Relaxed structures: AmOCl

Films of AmOCl with (101) faces were cut to different thicknesses. Each has the bulk's composition, and bare surfaces. The in-plane lattice was held at the bulk's, and all atoms relaxed.

AmOCl (P4/nmm), spin-polarized, relaxed in r2SCAN:
{"group": "P4/nmm", "origin": 2, "cell": {"a": 3.974, "c": 6.936}, "sites": [["Am", "2c", 0.25, 0.25, 0.8244], ["Cl", "2c", 0.25, 0.25, 0.3689], ["O", "2a", 0.25, 0.75, 0]]}

The (101) surface of AmOCl (P4/nmm), 6.8 Å film, spin-polarized, relaxed in PBEsol:
12
Lattice="7.7596 0 0 0 3.9458 0 0 0 19.2914" pbc="T T F"
Am 4.686 1.973 6.818
Cl 2.623 0 7.094
O 5.625 0 7.121
Cl 0.038 1.973 8.352
O 4.762 1.973 8.923
Am 5.957 0 9.35
Am 2.54 1.973 9.941
O 3.735 0 10.369
Cl 0.699 0 10.94
O 2.872 1.973 12.171
Cl 5.874 1.973 12.197
Am 3.811 0 12.473

The (101) surface of AmOCl (P4/nmm), 10.2 Å film, spin-polarized, relaxed in PBEsol:
18
Lattice="7.7596 0 0 0 3.9458 0 0 0 22.6891" pbc="T T F"
Cl 2.988 0 5.815
Am 4.837 1.973 6.535
O 5.727 0 7.054
Cl 0.109 1.973 8.5
O 4.547 1.973 8.666
Am 5.784 0 9.272
Am 2.627 1.973 10.004
O 3.666 0 10.41
Cl 0.638 0 11.131
Cl 5.852 1.973 11.558
O 2.825 1.973 12.279
Am 3.863 0 12.685
Am 0.707 1.973 13.417
O 1.943 0 14.023
Cl 6.381 0 14.189
O 0.764 1.973 15.635
Am 1.653 0 16.154
Cl 3.502 1.973 16.874

The (101) surface of AmOCl (P4/nmm), 10.2 Å film, spin-polarized, relaxed in r2SCAN:
18
Lattice="7.992 0 0 0 3.9734 0 0 0 22.6891" pbc="T T F"
Cl 2.826 0 5.759
Am 4.703 1.987 6.426
O 5.663 0 6.938
Cl 0 1.987 8.474
O 4.557 1.987 8.599
Am 5.841 0 9.161
Am 2.636 1.987 10.006
O 3.736 0 10.395
Cl 0.679 0 11.177
Cl 6.006 1.987 11.512
O 2.949 1.987 12.294
Am 4.049 0 12.683
Am 0.843 1.987 13.528
O 2.127 0 14.09
Cl 6.685 0 14.215
O 1.021 1.987 15.751
Am 1.982 0 16.263
Cl 3.859 1.987 16.931

The (101) surface of AmOCl (P4/nmm), 13.6 Å film, spin-polarized, relaxed in PBEsol:
24
Lattice="7.7596 0 0 0 3.9458 0 0 0 26.0867" pbc="T T F"
Cl 3.021 0 5.884
Am 4.894 1.973 6.574
O 5.755 0 7.098
Cl 0.098 1.973 8.462
O 4.596 1.973 8.708
Am 5.787 0 9.324
Am 2.621 1.973 9.954
O 3.653 0 10.403
Cl 0.554 0 11.054
Cl 5.813 1.973 11.717
O 2.715 1.973 12.183
Am 3.767 0 12.739
Am 0.717 1.973 13.347
O 1.769 0 13.904
Cl 6.43 0 14.369
Cl 3.929 1.973 15.033
O 0.831 1.973 15.683
Am 1.863 0 16.133
Am 6.456 1.973 16.763
O 7.648 0 17.379
Cl 4.386 0 17.624
O 6.489 1.973 18.988
Am 7.349 0 19.513
Cl 1.462 1.973 20.203

The (101) surface of AmOCl (P4/nmm), 13.6 Å film, spin-polarized, relaxed in r2SCAN:
24
Lattice="7.992 0 0 0 3.9734 0 0 0 26.0867" pbc="T T F"
Cl 2.858 0 5.854
Am 4.767 1.987 6.463
O 5.698 0 6.985
Cl 7.954 1.987 8.408
O 4.601 1.987 8.633
Am 5.834 0 9.218
Am 2.596 1.987 9.911
O 3.679 0 10.359
Cl 0.519 0 11.048
Cl 5.923 1.987 11.678
O 2.771 1.987 12.158
Am 3.869 0 12.716
Am 0.749 1.987 13.37
O 1.847 0 13.929
Cl 6.687 0 14.408
Cl 4.099 1.987 15.039
O 0.939 1.987 15.727
Am 2.022 0 16.175
Am 6.776 1.987 16.868
O 0.017 0 17.453
Cl 4.656 0 17.679
O 6.912 1.987 19.101
Am 7.843 0 19.623
Cl 1.76 1.987 20.232
